Relaxed structures: Zr2PdAs3

In Zr2PdAs3, a fraction x of the Pd atoms was replaced by Cu. Every composition used one cell of 12 atoms with 2 of these sites, and the atoms and the lattice relaxed.

Zr2PdAs3 (P-4m2), relaxed in r2SCAN (our DFT code):
{"group": "P-4m2", "cell": {"a": 3.739, "c": 8.112}, "sites": [["As", "1b", 0.5, 0.5, 0], ["As", "2g", 0, 0.5, 0.3718], ["Pd", "1a", 0, 0, 0], ["Zr", "2g", 0, 0.5, 0.7259]]}

Zr2PdAs3 (P-4m2), relaxed in PBEsol (our DFT code):
{"group": "P-4m2", "cell": {"a": 3.705, "c": 8.01}, "sites": [["As", "1b", 0.5, 0.5, 0], ["As", "2g", 0, 0.5, 0.3734], ["Pd", "1a", 0, 0, 0], ["Zr", "2g", 0, 0.5, 0.7287]]}

Zr2PdAs3 (P-4m2), relaxed in BEEF-vdW (VASP):
{"group": "P-4m2", "cell": {"a": 3.771, "c": 8.139}, "sites": [["As", "1b", 0.5, 0.5, 0], ["As", "2g", 0, 0.5, 0.3718], ["Pd", "1a", 0, 0, 0], ["Zr", "2g", 0, 0.5, 0.7269]]}

Zr2PdAs3 (P-4m2), relaxed in r2SCAN+SOC (our DFT code):
{"group": "P-4m2", "cell": {"a": 3.739, "c": 8.112}, "sites": [["As", "1b", 0.5, 0.5, 0], ["As", "2g", 0, 0.5, 0.3718], ["Pd", "1a", 0, 0, 0], ["Zr", "2g", 0, 0.5, 0.726]]}

Zr2PdAs3 (P-4m2), relaxed in HSE06 (our DFT code):
{"group": "P-4m2", "cell": {"a": 3.715, "c": 8.118}, "sites": [["As", "1b", 0.5, 0.5, 0], ["As", "2g", 0, 0.5, 0.3734], ["Pd", "1a", 0, 0, 0], ["Zr", "2g", 0, 0.5, 0.7249]]}

Zr2PdAs3 (P-4m2), relaxed in HISS (our DFT code):
{"group": "P-4m2", "cell": {"a": 3.705, "c": 8.142}, "sites": [["As", "1b", 0.5, 0.5, 0], ["As", "2g", 0, 0.5, 0.3742], ["Pd", "1a", 0, 0, 0], ["Zr", "2g", 0, 0.5, 0.7227]]}

Zr4CuPdAs6 (I-42m), relaxed in PBEsol (our DFT code):
{"group": "I-42m", "cell": {"a": 5.213, "c": 15.996}, "sites": [["As", "4c", 0, 0.5, 0], ["As", "8i", 0.2483, 0.2483, 0.8141], ["Cu", "2a", 0, 0, 0], ["Pd", "2b", 0, 0, 0.5], ["Zr", "8i", 0.2488, 0.2488, 0.6362]]}

Zr4CuPdAs6 (I-42m), relaxed in BEEF-vdW (VASP):
{"group": "I-42m", "cell": {"a": 5.309, "c": 16.242}, "sites": [["As", "4c", 0, 0.5, 0], ["As", "8i", 0.2482, 0.2482, 0.8149], ["Cu", "2a", 0, 0, 0], ["Pd", "2b", 0, 0, 0.5], ["Zr", "8i", 0.2487, 0.2487, 0.6369]]}

Zr4CuPdAs6 (I-42m), relaxed in r2SCAN+SOC (our DFT code):
{"group": "I-42m", "cell": {"a": 5.266, "c": 16.176}, "sites": [["As", "4c", 0, 0.5, 0], ["As", "8i", 0.2481, 0.2481, 0.815], ["Cu", "2a", 0, 0, 0], ["Pd", "2b", 0, 0, 0.5], ["Zr", "8i", 0.2486, 0.2486, 0.6372]]}

Zr4CuPdAs6 (I-42m), relaxed in HSE06 (our DFT code):
{"group": "I-42m", "cell": {"a": 5.247, "c": 16.125}, "sites": [["As", "4c", 0, 0.5, 0], ["As", "8i", 0.2479, 0.2479, 0.8147], ["Cu", "2a", 0, 0, 0], ["Pd", "2b", 0, 0, 0.5], ["Zr", "8i", 0.248, 0.248, 0.6374]]}

Zr4CuPdAs6 (I-42m), relaxed in HISS (our DFT code):
{"group": "I-42m", "cell": {"a": 5.24, "c": 16.116}, "sites": [["As", "4c", 0, 0.5, 0], ["As", "8i", 0.248, 0.248, 0.8148], ["Cu", "2a", 0, 0, 0], ["Pd", "2b", 0, 0, 0.5], ["Zr", "8i", 0.2481, 0.2481, 0.638]]}

Zr2CuAs3 (P-4m2), relaxed in r2SCAN (our DFT code):
{"group": "P-4m2", "cell": {"a": 3.706, "c": 8.077}, "sites": [["As", "1b", 0.5, 0.5, 0], ["As", "2g", 0, 0.5, 0.3685], ["Cu", "1a", 0, 0, 0], ["Zr", "2g", 0, 0.5, 0.7248]]}

Zr2CuAs3 (P-4m2), relaxed in PBEsol (our DFT code):
{"group": "P-4m2", "cell": {"a": 3.666, "c": 7.989}, "sites": [["As", "1b", 0.5, 0.5, 0], ["As", "2g", 0, 0.5, 0.3695], ["Cu", "1a", 0, 0, 0], ["Zr", "2g", 0, 0.5, 0.726]]}

Zr2CuAs3 (P-4m2), relaxed in BEEF-vdW (VASP):
{"group": "P-4m2", "cell": {"a": 3.735, "c": 8.11}, "sites": [["As", "1b", 0.5, 0.5, 0], ["As", "2g", 0, 0.5, 0.3688], ["Cu", "1a", 0, 0, 0], ["Zr", "2g", 0, 0.5, 0.7255]]}
